Crystal record: Ta3VS10 (Cm)

This crystal was modelled from Ta3VO10 (Cm; itself made from Ta2O5 by substitution) by replacing O by S.

How was it computed?
VASP relaxed the cell in PBEsol, with PBE PAW potentials (S, V_sv, Ta_pv), a 520 eV cutoff, Gaussian smearing of 0.1 eV. A copy was also relaxed with the machine-learned potential PET-MAD-S 1.6.

Computing times, on virtual CPUs of a shared server
Method | k-points | One run
PBEsol (VASP) | 6×6×3 | 2.8 min on 8 CPUs
r2SCAN+rVV10 (VASP) | 6×6×3 | 5.5 min on 12 CPUs
PET-MAD-S 1.6 | n/a | under 1 s on 1 CPU
One run is the wall time to compute the 14-atom cell from scratch, at fixed geometry with those k-points, plus any analysis of its bands, orbitals and charges, which differs between methods.

An atom moved by 0.9 Å as the cell relaxed, so its bonds may not be those that it was built with. A machine-learned potential finds that this structure, once disturbed, distorts and gains at least 44 meV per atom. The density of states is a broadened average over interpolated bands, and can be 20% or more from the value at the Fermi level itself. The formation energy's elemental references include the S8 molecule.

Where are the atoms?
The crystal is monoclinic (Cm). Its primitive cell in POSCAR format:
Ta3VS10
1.0
5.873 -3.1313 0.2079
5.873 3.1313 0.2079
-5.1494 0 9.1551
S V Ta
10 1 3
Direct
0.0014 0.0014 0.8943
0.8949 0.4427 0.233
0.5777 0.1144 0.0722
0.4238 0.8874 0.7251
0.1144 0.5777 0.0722
0.9874 0.9874 0.3951
0.8874 0.4238 0.7251
0.5728 0.0994 0.5631
0.4427 0.8949 0.233
0.0994 0.5728 0.5631
0.8077 0.8077 0.416
0.194 0.194 0.1048
0.1849 0.1849 0.5931
0.8113 0.8113 0.9102

What does the calculation predict?
Property | PBEsol | PET-MAD-S 1.6
Formation energy (eV/atom) | −0.525 | n/a
Volume per atom (Å³) | 24.53 | 25.29
Density of states within 0.4 eV of E_F (states/eV per atom) | 0.39 | n/a

It has no band gap in PBEsol, and the states at the Fermi level are mainly S p, V d and Ta d. Local-orbital PBE in the program SIESTA disagrees on the formation energy, giving −0.668 eV/atom.

What is known of its stability?
At 0 K, PET-MAD-S 1.6 finds it unstable, with imaginary vibration at the zone centre (down to 44i cm⁻¹).